Crystal record: Ca2ScFe3O8 (P4/mmm)

The starting structure is that of Sr2YFe3O8 (P4/mmm), with Sr replaced by Ca, and Y replaced by Sc.

VASP relaxed the atoms and the lattice in PBE+U, with PBE PAW potentials (O, Ca_pv, Sc_sv, Fe_pv), a 520 eV cutoff, Gaussian smearing of 0.05 eV, U = 5.3 eV on Fe d and 4×4×4 k-points along the computed cell's own vectors. r2SCAN was run once at that geometry, with no U, from the same starting spins. The spins are collinear and spin–orbit coupling is left out, so no moment has an orbital part. An atom's moment is the part within a sphere round it, so the atoms' moments needn't add up to the cell's. In a test, such moments on V to Ni lay typically 0.2 to 0.4 μB from measured ordered moments. In a test, a search of spin orders like the one below ended with antiparallel spins for three in four known antiferromagnets, and with parallel ones for seven in eight ferromagnets.

Computing times, on virtual CPUs of a shared Intel Xeon server
Method | k-points | Work | Runs | Total CPU time
PBE+U (VASP) | 4×4×4 | 1 cell of 28 atoms, relaxed | 8 | 5.4 h
r2SCAN (VASP) | 4×4×4 | 1 cell of 28 atoms, fixed geometry | 1 | 94 min
A total includes any relaxation, mostly from another method's geometry, and further runs for band edges, spin states, other properties or references, whose cells and meshes can differ.

A machine-learned potential finds that the relaxed structure, once disturbed, distorts and gains about 29 meV per atom or more. The PBE+U formation energy is against the pure elements, each relaxed by the same method but with no U on Fe. It includes the fitted corrections of Wang et al. (2021) that the Materials Project uses: −0.687 eV for each O and −2.256 eV for each Fe. In a test on known compounds, such values lay typically 0.05 eV per atom from measured enthalpies, and over 0.18 in one case of ten. It doesn't show whether the crystal is stable against other compounds.

Net spin moment of the 28-atom cell: PBE+U gives 0.00 μB, r2SCAN gives 0.00 μB
Formation energy: PBE+U gives −2.508 eV/atom
Volume: PBE+U gives 12.06 Å³ per atom

In PBE+U the state given has antiparallel spins that cancel, and a gap at the computed k-points. Its spins started with sizes of 5 μB on Fe. The cell was doubled to hold this order. The crystal was first relaxed from a start with parallel spins, and two other patterns of signs were then tried at that geometry. The lower lay 258 meV per atom of Fe below the first state, so it was relaxed in its turn and is the one given. The first had parallel spins, with a net moment of 29.87 μB for this cell. An order that wasn't tried may lie lower. The relaxation kept the symmetry of the atoms and their starting spins. Any distortions of under 0.02 Å were then averaged out.

The crystal is tetragonal (P4/mmm). Its 28-atom cell in POSCAR format:
Ca2ScFe3O8
1.0
-3.792 -3.792 0
-3.792 3.792 0
-3.792 0 -11.7462
O Ca Sc Fe
16 4 2 6
Direct
0.09 0.09 0.8199
0.41 0.41 0.1801
0.9447 0.4447 0.6107
0.0553 0.5553 0.3893
0.9447 0.9447 0.6107
0.0553 0.0553 0.3893
0.75 0.25 0
0.75 0.75 0
0.59 0.59 0.8199
0.91 0.91 0.1801
0.4447 0.9447 0.6107
0.5553 0.0553 0.3893
0.4447 0.4447 0.6107
0.5553 0.5553 0.3893
0.25 0.75 0
0.25 0.25 0
0.5708 0.0708 0.8584
0.9292 0.4292 0.1416
0.0708 0.5708 0.8584
0.4292 0.9292 0.1416
0.75 0.25 0.5
0.25 0.75 0.5
0.1704 0.1704 0.6593
0.3296 0.3296 0.3407
0 0 0
0.6704 0.6704 0.6593
0.8296 0.8296 0.3407
0.5 0.5 0

Spin moments in μB, in the same order of atoms:
PBE+U: 0.09 −0.09 0.00 0.00 0.00 0.00 0.00 0.00 −0.09 0.09 0.00 0.00 0.00 0.00 0.00 0.00 0.00 0.00 0.00 0.00 0.00 0.00 4.15 −4.15 −4.16 −4.15 4.15 4.16
r2SCAN: 0.12 −0.12 0.00 0.00 0.00 0.00 0.00 0.00 −0.12 0.12 0.00 0.00 0.00 0.00 0.00 0.00 0.00 0.00 0.00 0.00 0.00 0.00 3.89 −3.89 −3.91 −3.89 3.89 3.91